Computed properties of MgSn2GeO4 (Pm)

This crystal was modelled from MgSn3O4 (Amm2; itself made from SnO by substitution) by replacing 33.3% of the Sn by Ge in an ordered pattern.

How was it computed?
Our DFT code relaxed the cell in rVV10, with our DFT code's soft PAW datasets, plane waves to 420 eV, Gaussian smearing of 0.02 eV. That geometry also served for the hybrid PBE0 (VASP) and r2SCAN (VASP).

Computing times, on virtual CPUs of a shared Intel Xeon (Granite Rapids) server
Method | k-points | One run
rVV10 (our DFT code) | 6×4×4 | 1.8 min on 1 CPU
r2SCAN (VASP) | 6×4×4 | not given
PBE0 (VASP) | 4×2×2 | not given
One run is the wall time to compute the 8-atom cell from scratch, at fixed geometry with those k-points, plus any analysis of its bands, orbitals and charges, which differs between methods.

The geometry comes from the rVV10 functional, which tends to make lattice constants too large, by up to about 3%.

Where are the atoms?
The crystal is monoclinic (Pm). Its primitive cell in JSON:
{"lattice_angstrom": [[3.9844, 0.0, 0.0], [0.0, 3.7559, 4.8516], [0.0, -3.6005, 4.7227]], "species": ["O", "O", "O", "O", "Mg", "Ge", "Sn", "Sn"], "fractional": [[0.5, 0.2599, 0.2382], [0.0, 0.5221, 0.995], [0.5, 0.7118, 0.7319], [0.0, 0.9862, 0.5048], [0.0, 0.212, 0.1973], [0.5, 0.6047, 0.0907], [0.0, 0.6119, 0.6124], [0.5, 0.0912, 0.6297]]}

What is known of its stability?
At 0 K, rVV10 finds it unstable, with imaginary vibration at the zone centre (down to 78i cm⁻¹).

What does the calculation predict?
Property | rVV10 | PBE0 | r2SCAN
Band gap (eV) | 1.02 | 2.53 | 1.35
Formation energy (eV/atom) | −1.626 | n/a | n/a
Volume per atom (Å³) | 17.53 | n/a | n/a
Harmonic-mean electron mass (m_e) | 0.408 | n/a | 0.400

In rVV10 the gap is indirect. LDA in the program VASP disagrees on the volume per atom, giving 15.71 Å³.